Trigonal Pb5Sn2S5Se2 from first principles

The starting structure is that of PbS (Fm-3m), with 2/7 of the S replaced by Se and 2/7 of the Pb replaced by Sn in one ordered arrangement.

Structure relaxed by PBE in the program VASP. Relaxed separately: the machine-learned potential PET-OMAD-S.

Computing times, on virtual CPUs of a shared server
Method | k-points | One run
PBE (VASP) | 7×7×7 | 3.6 min on 6 CPUs
PET-OMAD-S | n/a | under 1 s on 1 CPU
One run is the wall time to compute the 14-atom cell from scratch, at fixed geometry with those k-points, plus any analysis of its bands, orbitals and charges, which differs between methods.

Spin-orbit coupling is left out of the properties listed below, though the crystal holds Pb. The formation energy's elemental references include the S8 molecule.

Property | PBE | PET-OMAD-S
Band gap (eV) | 0.16 | n/a
Formation energy (eV/atom) | −0.510 | −0.518
Volume per atom (Å³) | 27.31 | 25.89
Bulk modulus (GPa) | n/a | 53

The PBE gap is so narrow that the bands may be crossed or inverted.

At 0 K, PET-OMAD-S finds no imaginary vibration in a supercell of 56 atoms.

The crystal is trigonal (R3m). Its primitive cell in extended XYZ format, in Å:
14
Lattice="-2.1291 0 3.6877 2.1291 0 3.6877 -2.1291 24.3489 -1.2292" pbc="T T T"
S -2.129 5.284 3.688
S 0 8.744 2.458
S -2.129 12.205 1.229
S -2.129 15.665 3.688
S 0 19.131 2.458
Se 0 1.688 4.917
Se -2.129 22.518 1.229
Sn 0 24.28 2.458
Sn -2.129 20.743 3.688
Pb 0 3.563 2.458
Pb 0 7.015 4.917
Pb -2.129 10.471 3.688
Pb 0 13.928 2.458
Pb -2.129 17.383 1.229